Relaxed structures: Ca2In3As3

In Ca2In3As3, every Ca atom was replaced by Mg or Sr. Each began in the structure of Ca2In3As3, and the atoms and the lattice relaxed within its symmetry.

Sr2In3As3 (P4mm), held on the lattice of Ca2In3As3, relaxed in PBEsol (VASP):
{"group": "P4mm", "cell": {"a": 4.424, "c": 9.466}, "sites": [["As", "1b", 0.5, 0.5, 0.9587], ["As", "2c", 0, 0.5, 0.2685], ["In", "1b", 0.5, 0.5, 0.4655], ["In", "2c", 0, 0.5, 0.7524], ["Sr", "1a", 0, 0, 0.0414], ["Sr", "1a", 0, 0, 0.4927]]}
